Trigonal TiCoCl6 from first principles

This crystal was modelled from TiFeCl6 (R3; itself made from FeCl3 by substitution) by replacing Fe by Co.

How was it computed?
Structure relaxed by rVV10 in our DFT code. Relaxed separately: r2SCAN+rVV10 (our DFT code) and LDA (GPAW).

Computing times, on virtual CPUs of a shared Intel Xeon (Granite Rapids) server
Method | k-points | One run
rVV10 (our DFT code) | 5×5×5 | 71 s on 2 CPUs
LDA (GPAW) | 5×5×5 | not given
r2SCAN+rVV10 (our DFT code) | 5×5×5 | 2.1 min on 2 CPUs
One run is the wall time to compute the 8-atom cell from scratch, at fixed geometry with those k-points, plus any analysis of its bands, orbitals and charges, which differs between methods.

The spins were started parallel, and another order may lie lower. The geometry comes from the rVV10 functional, which tends to make lattice constants too large, by up to about 3%.

Where are the atoms?
data_TiCoCl6
_symmetry_space_group_name_H-M 'R3'
_symmetry_Int_Tables_number 146
_cell_length_a 6.091
_cell_length_b 6.091
_cell_length_c 17.049
_cell_angle_alpha 90
_cell_angle_beta 90
_cell_angle_gamma 120
loop_
_atom_site_label
_atom_site_fract_x
_atom_site_fract_y
_atom_site_fract_z
Cl1 0.0081 0.6541 0.08
Cl2 0.0105 0.3239 0.2534
Ti1 0 0 0.3334
Co1 0 0 0.6664

Ti has 6 Cl at 2.37 Å; Co has 6 Cl at 2.44 Å.

What does the calculation predict?
Property | rVV10 | r2SCAN+rVV10 | LDA
Band gap (eV) | 0.55 | 1.20 | 0.00
Formation energy (eV/atom) | −1.394 | −1.581 | −1.366
Spin moment per atom (μB) | 0.38 | 0.38 | 0.38
Volume per atom (Å³) | 22.82 | 22.62 | 20.24
Bulk modulus (GPa) | 21 | n/a | n/a
Harmonic-mean electron mass (m_e) | n/a | 2.867 | n/a
Shear modulus (GPa) | 11 | n/a | n/a

In rVV10 the valence edge is mainly Co d and Cl p; the conduction edge is mainly Co d and Ti d. In VASP, rVV10 gives a band gap of 0.00 eV. The hybrid PBE0 in our DFT code has no result, as its electronic state failed the program's own checks.

What is known of its stability?
At 0 K, rVV10 finds no imaginary vibration at the zone centre.